Relaxed structures: LaYNb2O8

In LaYNb2O8, every Y atom was replaced by Al, Sc or Lu. Each began in the structure of LaYNb2O8, and the atoms and the lattice relaxed within its symmetry.

LaScNb2O8 (C2), held on the lattice of LaYNb2O8, relaxed in LDA:
{"group": "C2", "cell": {"a": 7.038, "b": 11.012, "c": 5.063, "beta": 130.4}, "sites": [["La", "2a", 0, 0.3696, 0], ["Nb", "2a", 0, 0.8995, 0], ["Nb", "2b", 0, 0.1019, 0.5], ["O", "4c", 0.1349, 0.787, 0.8817], ["O", "4c", 0.1767, 0.2017, 0.4308], ["O", "4c", 0.2371, 0.0356, 0.9646], ["O", "4c", 0.2433, 0.9712, 0.4495], ["Sc", "2b", 0, 0.6381, 0.5]]}
